Ca2HFBrCl (I212121)

Ca2HFBrCl was derived from Ba2HFBr2 (P-4m2) by replacing Ba by Ca, then replacing 50% of the Br by Cl in an ordered pattern. Relaxed with r2SCAN+D3(BJ) (VASP) in place of r2SCAN+D3(BJ) (our DFT code), this cell has proportions that differ by 2%, so its geometry is uncertain.

The geometry is from r2SCAN+D3(BJ) (our DFT code, 500 eV cutoff) under symmetry constraints. Values from the hybrid HSE06+D3(BJ) (our DFT code) and rVV10 (our DFT code) follow a separate relaxation.

Computing times, on virtual CPUs of a shared AMD EPYC server
Method | k-points | One run
r2SCAN+D3(BJ) (our DFT code) | 5×5×5 | 73 s on 1 CPU
r2SCAN+D3(BJ) (VASP) | 5×5×5 | not given
rVV10 (our DFT code) | 5×5×5 | 45 s on 1 CPU
r2SCAN+D3(BJ) (GPAW) | 5×5×5 | not given
MVS (VASP) | 5×5×5 | not given
PBE0 (Quantum ESPRESSO) | 3×3×3 | not given
HSE06+D3(BJ) (our DFT code) | 3×3×3 | 93 s on 1 CPU
One run is the wall time to compute the 12-atom cell from scratch, at fixed geometry with those k-points, plus any analysis of its bands, orbitals and charges, which differs between methods. Semilocal runs correct the energies, forces and stresses of HSE06+D3(BJ) (our DFT code) for a coarse k-mesh, and a single run's time leaves them out.

The formation energy's elemental references include the Br2 molecule. HSE06+D3(BJ) (our DFT code): In tests on layered crystals, this functional made a layer's own lattice about 1% too small, and put the layers about 3% too close. The HSE06+D3(BJ) k-mesh is coarse, which can put its gap about 0.05 eV off.

The crystal is orthorhombic (I212121). Its primitive cell in fractional coordinates:
a, b, c = 5.39, 5.407, 8.418 Å; α, β, γ = 108.73°, 108.67°, 90°
H 0 0.0019 0
H 0.5 0.4981 0
F 0 0.4989 0
F 0.5 0.0011 0
Br 0.5761 0.0761 0.6522
Br 0.4239 0.4239 0.3478
Cl 0.0868 0.5868 0.6736
Cl 0.9132 0.9132 0.3264
Ca 0.3368 0.8368 0.1736
Ca 0.8375 0.3375 0.1749
Ca 0.1625 0.1625 0.8251
Ca 0.6632 0.6632 0.8264

Property | Method and value
Band gap (eV) | r2SCAN+D3(BJ) gives 4.86, HSE06+D3(BJ) gives 5.47, rVV10 gives 4.23
Formation energy (eV/atom) | r2SCAN+D3(BJ) gives −2.608, HSE06+D3(BJ) gives −2.541, rVV10 gives −2.467
Volume per atom (Å³) | r2SCAN+D3(BJ) gives 18.22, HSE06+D3(BJ) gives 17.49, rVV10 gives 18.67
Bulk modulus (GPa) | r2SCAN+D3(BJ) gives 32, HSE06+D3(BJ) gives 41, rVV10 gives 33

In r2SCAN+D3(BJ) the valence edge is mainly H s and Br p; the conduction edge is mainly Ca d.

At 0 K, rVV10 finds no imaginary vibration at the zone centre. Its r2SCAN+D3(BJ) energy of mixing from Ca2HFBr2 and Ca2HFCl2 in the P-4m2 structure is +10 meV/atom.